Relaxed structures: WCo2Ni2Si7

Biaxial strain was applied to WCo2Ni2Si7 in the (0001) plane. Positive strain is tensile. Indices refer to the conventional cell of the ordered crystal (R3m). The atoms and the rest of the lattice relaxed, so that the only stress is the imposed one.

WCo2Ni2Si7 (R3m), relaxed in r2SCAN+rVV10 (VASP):
{"group": "R3m", "cell": {"a": 3.768, "c": 38.142}, "sites": [["Co", "3a", 0, 0, 0.2506], ["Co", "3a", 0, 0, 0.5019], ["Ni", "3a", 0, 0, 0.748], ["Ni", "3a", 0, 0, 0.9991], ["Si", "3a", 0, 0, 0.0594], ["Si", "3a", 0, 0, 0.1908], ["Si", "3a", 0, 0, 0.3098], ["Si", "3a", 0, 0, 0.4381], ["Si", "3a", 0, 0, 0.5646], ["Si", "3a", 0, 0, 0.6864], ["Si", "3a", 0, 0, 0.9372], ["W", "3a", 0, 0, 0.814]]}

WCo2Ni2Si7 (R3m), -1% biaxial strain in the (0001) plane, relaxed in PBEsol (VASP):
{"group": "R3m", "cell": {"a": 3.736, "c": 38.543}, "sites": [["Co", "3a", 0, 0, 0.2505], ["Co", "3a", 0, 0, 0.5026], ["Ni", "3a", 0, 0, 0.7479], ["Ni", "3a", 0, 0, 0.999], ["Si", "3a", 0, 0, 0.0591], ["Si", "3a", 0, 0, 0.1909], ["Si", "3a", 0, 0, 0.3094], ["Si", "3a", 0, 0, 0.4386], ["Si", "3a", 0, 0, 0.5641], ["Si", "3a", 0, 0, 0.6868], ["Si", "3a", 0, 0, 0.9375], ["W", "3a", 0, 0, 0.8136]]}

WCo2Ni2Si7 (R3m), -0.5% biaxial strain in the (0001) plane, relaxed in PBEsol (VASP):
{"group": "R3m", "cell": {"a": 3.755, "c": 38.397}, "sites": [["Co", "3a", 0, 0, 0.2505], ["Co", "3a", 0, 0, 0.5025], ["Ni", "3a", 0, 0, 0.7479], ["Ni", "3a", 0, 0, 0.999], ["Si", "3a", 0, 0, 0.0593], ["Si", "3a", 0, 0, 0.1907], ["Si", "3a", 0, 0, 0.3096], ["Si", "3a", 0, 0, 0.4385], ["Si", "3a", 0, 0, 0.5643], ["Si", "3a", 0, 0, 0.6866], ["Si", "3a", 0, 0, 0.9373], ["W", "3a", 0, 0, 0.8138]]}

WCo2Ni2Si7 (R3m), +0.5% biaxial strain in the (0001) plane, relaxed in PBEsol (VASP):
{"group": "R3m", "cell": {"a": 3.792, "c": 38.101}, "sites": [["Co", "3a", 0, 0, 0.2505], ["Co", "3a", 0, 0, 0.5022], ["Ni", "3a", 0, 0, 0.7481], ["Ni", "3a", 0, 0, 0.999], ["Si", "3a", 0, 0, 0.0596], ["Si", "3a", 0, 0, 0.1904], ["Si", "3a", 0, 0, 0.3099], ["Si", "3a", 0, 0, 0.4384], ["Si", "3a", 0, 0, 0.5647], ["Si", "3a", 0, 0, 0.6863], ["Si", "3a", 0, 0, 0.9369], ["W", "3a", 0, 0, 0.814]]}

WCo2Ni2Si7 (R3m), +1% biaxial strain in the (0001) plane, relaxed in PBEsol (VASP):
{"group": "R3m", "cell": {"a": 3.811, "c": 37.941}, "sites": [["Co", "3a", 0, 0, 0.2505], ["Co", "3a", 0, 0, 0.5021], ["Ni", "3a", 0, 0, 0.7481], ["Ni", "3a", 0, 0, 0.999], ["Si", "3a", 0, 0, 0.0598], ["Si", "3a", 0, 0, 0.1902], ["Si", "3a", 0, 0, 0.3101], ["Si", "3a", 0, 0, 0.4384], ["Si", "3a", 0, 0, 0.5649], ["Si", "3a", 0, 0, 0.6861], ["Si", "3a", 0, 0, 0.9367], ["W", "3a", 0, 0, 0.8141]]}

WCo2Ni2Si7 (R3m), +1% biaxial strain in the (0001) plane, relaxed in r2SCAN+rVV10 (VASP):
{"group": "R3m", "cell": {"a": 3.806, "c": 37.861}, "sites": [["Co", "3a", 0, 0, 0.4984], ["Co", "3a", 0, 0, 0.7495], ["Ni", "3a", 0, 0, 0.0008], ["Ni", "3a", 0, 0, 0.2519], ["Si", "3a", 0, 0, 0.0632], ["Si", "3a", 0, 0, 0.3139], ["Si", "3a", 0, 0, 0.435], ["Si", "3a", 0, 0, 0.5621], ["Si", "3a", 0, 0, 0.6899], ["Si", "3a", 0, 0, 0.8095], ["Si", "3a", 0, 0, 0.9403], ["W", "3a", 0, 0, 0.1857]]}

WCo2Ni2Si7 (R3m), +1% biaxial strain in the (0001) plane, other dimensions held, relaxed in PBEsol (VASP):
{"group": "R3m", "cell": {"a": 3.811, "c": 38.249}, "sites": [["Co", "3a", 0, 0, 0.2504], ["Co", "3a", 0, 0, 0.5021], ["Ni", "3a", 0, 0, 0.7482], ["Ni", "3a", 0, 0, 0.999], ["Si", "3a", 0, 0, 0.0596], ["Si", "3a", 0, 0, 0.1903], ["Si", "3a", 0, 0, 0.3099], ["Si", "3a", 0, 0, 0.4386], ["Si", "3a", 0, 0, 0.5647], ["Si", "3a", 0, 0, 0.6864], ["Si", "3a", 0, 0, 0.9369], ["W", "3a", 0, 0, 0.8141]]}
